Crystal record: Dy2CoPb4 (P4/nmm)

The starting structure is that of Ce2RuZn4 (P4/nmm), with Ce replaced by Dy, Ru replaced by Co, and Zn replaced by Pb.

Method
VASP relaxed the atoms and the lattice in PBE, with PBE PAW potentials (Co, Dy_3, Pb_d), a 520 eV cutoff, Gaussian smearing of 0.1 eV and 4×4×2 k-points along the computed cell's own vectors. The spins are collinear and spin–orbit coupling is left out, so no moment has an orbital part. An atom's moment is the part within a sphere round it, so the atoms' moments needn't add up to the cell's. In a test, such moments on V to Ni lay typically 0.2 to 0.4 μB from measured ordered moments. In a test, a search of spin orders like the one below ended with antiparallel spins for three in four known antiferromagnets, and with parallel ones for seven in eight ferromagnets.

Computing times, on virtual CPUs of a shared Intel Xeon server
Method | k-points | Work | Runs | Total CPU time
PBE (VASP) | 4×4×2 | 1 cell of 28 atoms, relaxed | 19 | 30 h
A total includes any relaxation, mostly from another method's geometry, and further runs for band edges, spin states, other properties or references, whose cells and meshes can differ.

A machine-learned potential finds that the relaxed structure, once disturbed, distorts and gains about 208 meV per atom or more. The 4f electrons of Dy are frozen in the core, as in Dy³⁺, so no computed moment includes theirs. By Hund's rules the free ion has 10 μB, from spin and orbit together, and a crystal's field can lower that. The PBE formation energy is against the pure elements, each relaxed by the same method, and has no fitted corrections. In a test on known compounds, such values lay typically 0.05 eV per atom from measured enthalpies, and over 0.18 in one case of ten.

Structure
The crystal is tetragonal (P4/nmm). Its 28-atom cell in JSON:
{"lattice_angstrom": [[7.5254, 0.0, 0.0], [0.0, 7.5254, 0.0], [0.0, 0.0, 13.4833]], "species": ["Co", "Co", "Co", "Co", "Dy", "Dy", "Dy", "Dy", "Dy", "Dy", "Dy", "Dy", "Pb", "Pb", "Pb", "Pb", "Pb", "Pb", "Pb", "Pb", "Pb", "Pb", "Pb", "Pb", "Pb", "Pb", "Pb", "Pb"], "fractional": [[0.5, 0.5, 0.25], [0.0, 0.0, 0.25], [0.5, 0.5, 0.75], [0.0, 0.0, 0.75], [0.5, 0.0, 0.3183], [0.0, 0.0, 0.0], [0.0, 0.5, 0.1817], [0.5, 0.5, 0.0], [0.5, 0.0, 0.8183], [0.0, 0.0, 0.5], [0.0, 0.5, 0.6817], [0.5, 0.5, 0.5], [0.7137, 0.2137, 0.1349], [0.7137, 0.7863, 0.1349], [0.2863, 0.7863, 0.1349], [0.2137, 0.2863, 0.3651], [0.2863, 0.2137, 0.1349], [0.2137, 0.7137, 0.3651], [0.7863, 0.7137, 0.3651], [0.7863, 0.2863, 0.3651], [0.7137, 0.2137, 0.6349], [0.7137, 0.7863, 0.6349], [0.2863, 0.7863, 0.6349], [0.2137, 0.2863, 0.8651], [0.2863, 0.2137, 0.6349], [0.2137, 0.7137, 0.8651], [0.7863, 0.7137, 0.8651], [0.7863, 0.2863, 0.8651]]}

Spin moments in μB, without the 4f electrons of Dy, in the same order of atoms:
PBE: 1.44 −1.44 −1.44 1.44 0.00 0.00 0.00 0.00 0.00 0.00 0.00 0.00 0.00 0.00 0.00 0.00 0.00 0.00 0.00 0.00 0.00 0.00 0.00 0.00 0.00 0.00 0.00 0.00

Results
Net spin moment of the 28-atom cell, without the 4f electrons of Dy: PBE gives 0.00 μB
Formation energy: PBE gives 0.041 eV/atom
Volume: PBE gives 27.27 Å³ per atom

In PBE the state given has antiparallel spins that cancel, and no gap or one of under 0.1 eV. Its spins started with sizes of 2.5 μB on Co. The cell was doubled to hold this order. The crystal was first relaxed from a start with parallel spins, and two other patterns of signs were then tried at that geometry. The lower lay 17 meV per atom of Co below the first state, so it was relaxed in its turn and is the one given. The first had parallel spins, with a net moment of 5.56 μB for this cell. An order that wasn't tried may lie lower. The relaxation kept the symmetry of the atoms and their starting spins. Any distortions of under 0.02 Å were then averaged out.

As the formation energy is positive, the crystal is unstable against its elements in this method.